Computed properties of TiNb6Ga (Amm2)

The starting structure is a calculated one from the Alexandria database (agm005798503).

VASP relaxed the cell in r2SCAN, with PBE PAW potentials (Ti_sv, Ga_d, Nb_sv), a 500 eV cutoff, Gaussian smearing of 0.1 eV. That geometry also served for the hybrid HSE06 (VASP). A copy was also relaxed with PBEsol (VASP) and the machine-learned potential MACE-MPA-0.

Computing times, on virtual CPUs of a shared Intel Xeon server
Method | k-points | One run
r2SCAN (VASP) | 12×6×6 | not given
r2SCAN (GPAW) | 12×6×6 | 4.1 min on 8 CPUs
PBEsol (VASP) | 12×6×6 | not given
SCAN+rVV10 (VASP) | 12×6×6 | not given
SCAN (VASP) | 12×6×6 | not given
HSE06 (VASP) | 10×6×6 | not given
MACE-MPA-0 | n/a | under 1 s on 1 CPU
One run is the wall time to compute the 8-atom cell from scratch, at fixed geometry with those k-points, plus any analysis of its bands, orbitals and charges, which differs between methods. HSE06 (VASP) takes its exact exchange from every second k-point along each axis.

HSE06 tends to make a metal's bands too wide and its moments too large, so a GGA is often nearer to measurement. The density of states is a broadened average over interpolated bands, and can be 20% or more from the value at the Fermi level itself.

Formation energy (eV/atom): r2SCAN gives −0.105, PBEsol gives −0.097, MACE-MPA-0 gives −0.111
Volume per atom (Å³): r2SCAN gives 17.53, PBEsol gives 17.04, MACE-MPA-0 gives 17.64
Bulk modulus (GPa): MACE-MPA-0 gives 159
Density of states at E_F (states/eV per atom): r2SCAN gives 1.05, HSE06 gives 0.81, PBEsol gives 1.06

It has no band gap in r2SCAN, and the states at the Fermi level are mainly Nb d. It has none in HSE06 either.

At 0 K, MACE-MPA-0 finds no imaginary vibration in a supercell of 16 atoms.

The crystal is orthorhombic (Amm2). Its primitive cell in POSCAR format:
TiNb6Ga
1.0
3.3841 0 0
0 4.545 4.5601
0 -4.545 4.5601
Ti Ga Nb
1 1 6
Direct
0 0.0005 0.0005
0.5 0.2497 0.2497
0 0.5022 0.5022
0.5 0.7546 0.7546
0 0.5032 0.9979
0 0.9979 0.5032
0.5 0.2529 0.7512
0.5 0.7512 0.2529